Relaxed structures: AgC4N3

Biaxial strain was applied to AgC4N3 in the (010) plane. Positive strain is tensile. The atoms and the rest of the lattice relaxed, so that the only stress is the imposed one.

AgC4N3 (Ima2), relaxed in r2SCAN+D3(BJ) (VASP):
{"group": "Ima2", "cell": {"a": 7.843, "b": 9.508, "c": 6.384}, "sites": [["Ag", "4b", 0.25, 0.1367, 0.9935], ["C", "4b", 0.25, 0.5536, 0.0683], ["C", "4b", 0.25, 0.6251, 0.8776], ["C", "8c", 0.0952, 0.6597, 0.7837], ["N", "4b", 0.25, 0.004, 0.729], ["N", "8c", 0.0363, 0.1889, 0.2103]]}

AgC4N3 (Ima2), -0.8% biaxial strain in the (010) plane, relaxed in r2SCAN+D3(BJ) (VASP):
{"group": "Ima2", "cell": {"a": 7.778, "b": 9.679, "c": 6.334}, "sites": [["Ag", "4b", 0.25, 0.1385, 0.9883], ["C", "4b", 0.25, 0.5549, 0.0687], ["C", "4b", 0.25, 0.6259, 0.8773], ["C", "8c", 0.094, 0.6612, 0.784], ["N", "4b", 0.25, 0.002, 0.7303], ["N", "8c", 0.0388, 0.1914, 0.2119]]}

AgC4N3 (Ima2), -0.8% biaxial strain in the (010) plane, relaxed in rev-vdW-DF2 (VASP):
{"group": "Ima2", "cell": {"a": 7.833, "b": 9.91, "c": 6.322}, "sites": [["Ag", "4b", 0.25, 0.1296, 0.9962], ["C", "4b", 0.25, 0.5552, 0.0711], ["C", "4b", 0.25, 0.6254, 0.879], ["C", "8c", 0.0948, 0.6586, 0.7828], ["N", "4b", 0.25, 0.0026, 0.7322], ["N", "8c", 0.0367, 0.187, 0.2062]]}

AgC4N3 (Ima2), +0.8% biaxial strain in the (010) plane, relaxed in r2SCAN+D3(BJ) (VASP):
{"group": "Ima2", "cell": {"a": 7.904, "b": 9.354, "c": 6.437}, "sites": [["Ag", "4b", 0.25, 0.6357, 0.9977], ["C", "4b", 0.25, 0.0523, 0.068], ["C", "4b", 0.25, 0.1242, 0.878], ["C", "8c", 0.0964, 0.1584, 0.7836], ["N", "4b", 0.25, 0.506, 0.7278], ["N", "8c", 0.0338, 0.6867, 0.2088]]}

AgC4N3 (Ima2), +0.8% biaxial strain in the (010) plane, relaxed in rev-vdW-DF2 (VASP):
{"group": "Ima2", "cell": {"a": 7.959, "b": 9.573, "c": 6.424}, "sites": [["Ag", "4b", 0.25, 0.1288, 0.0037], ["C", "4b", 0.25, 0.5528, 0.0704], ["C", "4b", 0.25, 0.6235, 0.8792], ["C", "8c", 0.097, 0.6558, 0.7823], ["N", "4b", 0.25, 0.0058, 0.7303], ["N", "8c", 0.0322, 0.1823, 0.2041]]}

AgC4N3 (Ima2), +1.6% biaxial strain in the (010) plane, relaxed in r2SCAN+D3(BJ) (VASP):
{"group": "Ima2", "cell": {"a": 7.967, "b": 9.214, "c": 6.488}, "sites": [["Ag", "4b", 0.25, 0.1355, 0.0013], ["C", "4b", 0.25, 0.5509, 0.0677], ["C", "4b", 0.25, 0.6234, 0.8784], ["C", "8c", 0.0975, 0.6573, 0.7836], ["N", "4b", 0.25, 0.008, 0.7264], ["N", "8c", 0.0313, 0.1848, 0.2077]]}

AgC4N3 (Ima2), +1.6% biaxial strain in the (010) plane, relaxed in rev-vdW-DF2 (VASP):
{"group": "Ima2", "cell": {"a": 8.023, "b": 9.43, "c": 6.475}, "sites": [["Ag", "4b", 0.25, 0.6289, 0.0066], ["C", "4b", 0.25, 0.0517, 0.0699], ["C", "4b", 0.25, 0.1227, 0.8792], ["C", "8c", 0.098, 0.1548, 0.7823], ["N", "4b", 0.25, 0.5071, 0.7291], ["N", "8c", 0.03, 0.6806, 0.2035]]}

AgC4N3 (Ima2), +1.6% biaxial strain in the (010) plane, other dimensions held, relaxed in r2SCAN+D3(BJ) (VASP):
{"group": "Ima2", "cell": {"a": 7.967, "b": 9.508, "c": 6.488}, "sites": [["Ag", "4b", 0.25, 0.1332, 0.0003], ["C", "4b", 0.25, 0.5502, 0.0679], ["C", "4b", 0.25, 0.6218, 0.8794], ["C", "8c", 0.0976, 0.6548, 0.7843], ["N", "4b", 0.25, 0.0087, 0.7253], ["N", "8c", 0.0309, 0.1817, 0.2074]]}

AgC4N3 (Ima2), +1.6% biaxial strain in the (010) plane, other dimensions held, relaxed in rev-vdW-DF2 (VASP):
{"group": "Ima2", "cell": {"a": 8.023, "b": 9.732, "c": 6.475}, "sites": [["Ag", "4b", 0.25, 0.1261, 0.0059], ["C", "4b", 0.25, 0.5511, 0.0703], ["C", "4b", 0.25, 0.6209, 0.8802], ["C", "8c", 0.0981, 0.652, 0.7828], ["N", "4b", 0.25, 0.0073, 0.7283], ["N", "8c", 0.0296, 0.177, 0.203]]}
